Relaxed structures: Co3PdNi2

In Co3PdNi2, every Ni atom was replaced by Mn, Fe, Cu or Pt. Each began in the structure of Co3PdNi2, and the atoms and the lattice relaxed within its symmetry.

Co3PdNi2 (P3m1), spin-polarized, relaxed in PBE (VASP):
{"group": "P3m1", "cell": {"a": 2.566, "c": 12.396}, "sites": [["Co", "1b", "1/3", "2/3", 0.1631], ["Co", "1b", "1/3", "2/3", 0.6789], ["Co", "1c", "2/3", "1/3", 0.3196], ["Ni", "1a", 0, 0, 0.001], ["Ni", "1c", "2/3", "1/3", 0.8374], ["Pd", "1a", 0, 0, 0.4999]]}

Co3PdNi2 (P3m1), spin-polarized, relaxed in revPBE (SIESTA):
{"group": "P3m1", "cell": {"a": 2.583, "c": 12.5}, "sites": [["Co", "1b", "1/3", "2/3", 0.1626], ["Co", "1b", "1/3", "2/3", 0.6788], ["Co", "1c", "2/3", "1/3", 0.3202], ["Ni", "1a", 0, 0, 0.0008], ["Ni", "1c", "2/3", "1/3", 0.8375], ["Pd", "1a", 0, 0, 0.5]]}

Co3PdFe2 (P3m1), spin-polarized, unstable to distortion according to a learned potential, relaxed in PBE (VASP):
{"group": "P3m1", "cell": {"a": 2.619, "c": 12.261}, "sites": [["Co", "1b", "1/3", "2/3", 0.1628], ["Co", "1b", "1/3", "2/3", 0.6799], ["Co", "1c", "2/3", "1/3", 0.3204], ["Fe", "1a", 0, 0, 0.0005], ["Fe", "1c", "2/3", "1/3", 0.8365], ["Pd", "1a", 0, 0, 0.4998]]}

Co3PdFe2 (P3m1), spin-polarized, unstable to distortion according to a learned potential, relaxed in revPBE (SIESTA):
{"group": "P3m1", "cell": {"a": 2.629, "c": 12.432}, "sites": [["Co", "1b", "1/3", "2/3", 0.1637], ["Co", "1b", "1/3", "2/3", 0.6782], ["Co", "1c", "2/3", "1/3", 0.3211], ["Fe", "1a", 0, 0, 0.0013], ["Fe", "1c", "2/3", "1/3", 0.8361], ["Pd", "1a", 0, 0, 0.4996]]}

Co3PdCu2 (P3m1), spin-polarized, relaxed in PBE (VASP):
{"group": "P3m1", "cell": {"a": 2.586, "c": 12.595}, "sites": [["Co", "1b", "1/3", "2/3", 0.1694], ["Co", "1b", "1/3", "2/3", 0.6721], ["Co", "1c", "2/3", "1/3", 0.3211], ["Cu", "1a", 0, 0, 0.0029], ["Cu", "1c", "2/3", "1/3", 0.8361], ["Pd", "1a", 0, 0, 0.4984]]}

Co3PdCu2 (P3m1), spin-polarized, relaxed in revPBE (SIESTA):
{"group": "P3m1", "cell": {"a": 2.601, "c": 12.702}, "sites": [["Co", "1b", "1/3", "2/3", 0.1689], ["Co", "1b", "1/3", "2/3", 0.6722], ["Co", "1c", "2/3", "1/3", 0.3216], ["Cu", "1a", 0, 0, 0.0026], ["Cu", "1c", "2/3", "1/3", 0.8364], ["Pd", "1a", 0, 0, 0.4983]]}

Co3PdPt2 (P3m1), held on the lattice of Co3PdNi2, spin-polarized, relaxed in PBEsol (Quantum ESPRESSO):
{"group": "P3m1", "cell": {"a": 2.529, "c": 12.198}, "sites": [["Co", "1b", "1/3", "2/3", 0.1821], ["Co", "1b", "1/3", "2/3", 0.6586], ["Co", "1c", "2/3", "1/3", 0.3275], ["Pd", "1a", 0, 0, 0.4938], ["Pt", "1a", 0, 0, 0.0146], ["Pt", "1c", "2/3", "1/3", 0.8235]]}
